Tetragonal YScCu2O2Se2 from first principles

The starting structure is a calculated one from the Open Quantum Materials Database.

The geometry is from r2SCAN (VASP, 520 eV cutoff) under symmetry constraints. Single-point runs followed with the hybrid HSE06 (VASP). Values from PBEsol (VASP) and the machine-learned potential MACE-MPA-0 follow a separate relaxation.

Computing times, on virtual CPUs of a shared Intel Xeon server
Method | k-points | One run
r2SCAN (VASP) | 10×10×5 | not given
r2SCAN (GPAW) | 10×10×5 | 3.2 min on 8 CPUs
PBEsol (VASP) | 10×10×5 | not given
LAK (VASP) | 10×10×5 | not given
SCAN+rVV10 (VASP) | 10×10×5 | not given
HSE06 (VASP) | 10×10×6 | not given
HSE12s (VASP) | 6×6×3 | not given
MACE-MPA-0 | n/a | under 1 s on 1 CPU
One run is the wall time to compute the 8-atom cell from scratch, at fixed geometry with those k-points, plus any analysis of its bands, orbitals and charges, which differs between methods. HSE06 (VASP) takes its exact exchange from every second k-point along each axis.

The crystal is tetragonal (P4mm). Its primitive cell in fractional coordinates:
a, b, c = 3.781, 3.781, 8.741 Å; α, β, γ = 90°, 90°, 90°
O 0.5 0 0.8611
O 0 0.5 0.8611
Sc 0.5 0.5 0.7545
Cu 0.5 0 0.3732
Cu 0 0.5 0.3732
Se 0 0 0.5567
Se 0.5 0.5 0.1815
Y 0 0 0.9972

Y has 4 O at 2.23 Å; Sc has 4 O at 2.11 Å.

At 0 K, MACE-MPA-0 finds it unstable against strain.

Band gap (eV): r2SCAN gives 1.43, HSE06 gives 2.24, PBEsol gives 1.18
Formation energy (eV/atom): r2SCAN gives −2.118, PBEsol gives −1.959, MACE-MPA-0 gives −1.923
Volume per atom (Å³): r2SCAN gives 15.62, PBEsol gives 15.15, MACE-MPA-0 gives 16.41
Harmonic-mean electron mass (m_e): r2SCAN gives 2.041, PBEsol gives 2.109
Harmonic-mean hole mass (m_e): PBEsol gives 0.51

In r2SCAN the gap is indirect; the valence edge is mainly Cu d and Se p; the conduction edge is mainly Sc d. LAK in the program VASP disagrees on the harmonic-mean hole mass, giving 0.72 m_e.